Relaxed structures: Ni2GeSi

Films of Ni2GeSi with (001) faces were cut to different thicknesses. Each has the bulk's composition, and bare surfaces. The in-plane lattice was held at the bulk's, and all atoms relaxed.

The (001) surface of Ni2GeSi (P21), 4.6 Å film, relaxed in PBEsol (VASP):
8
Lattice="4.5251 0 0 0 4.5863 0 0 0 16.7348" pbc="T T F"
Ge 0.438 0.561 6.763
Ni 4.046 2.816 7.106
Si 1.813 2.843 7.524
Ni 2.752 0.506 7.669
Ni 0.49 4.186 9.065
Si 4.076 1.849 9.211
Ni 1.784 1.876 9.629
Ge 2.701 4.131 9.972

The (001) surface of Ni2GeSi (P21), 9.2 Å film, relaxed in PBEsol (VASP):
16
Lattice="4.5251 0 0 0 4.5863 0 0 0 21.3321" pbc="T T F"
Ge 0.531 1.214 6.42
Ni 2.778 0.77 6.928
Si 1.796 3.312 7.262
Ni 4.019 3.032 7.968
Si 3.884 0.761 8.815
Ni 1.55 1.733 8.96
Ge 2.922 3.164 10.144
Ni 0.622 4.038 10.276
Ni 2.884 0.761 11.056
Ge 0.659 1.634 11.188
Ni 3.813 3.065 12.372
Si 1.621 4.037 12.517
Ni 1.756 1.766 13.364
Si 4.058 1.486 14.071
Ni 0.515 4.028 14.404
Ge 2.794 3.584 14.912

The (001) surface of Ni2GeSi (P21), 13.8 Å film, relaxed in PBEsol (VASP):
24
Lattice="4.5251 0 0 0 4.5863 0 0 0 25.9294" pbc="T T F"
Ge 0.559 1.179 6.417
Ni 2.814 0.751 6.929
Si 1.878 3.249 7.228
Ni 4.085 3.032 8.005
Si 3.923 0.766 8.813
Ni 1.611 1.698 8.976
Ge 2.892 3.234 10.128
Ni 0.6 4.063 10.317
Ge 0.63 1.732 11.128
Ni 2.854 0.776 11.223
Ni 3.806 3.152 12.499
Si 1.499 4.022 12.559
Si 3.761 0.882 13.37
Ni 1.544 1.752 13.43
Ni 0.591 4.128 14.707
Ge 2.893 3.172 14.802
Ni 2.862 0.841 15.612
Ge 0.629 1.67 15.802
Ni 3.874 3.206 16.954
Si 1.66 4.138 17.117
Ni 1.822 1.873 17.924
Si 4.14 1.656 18.701
Ni 0.551 4.153 19.001
Ge 2.822 3.725 19.512
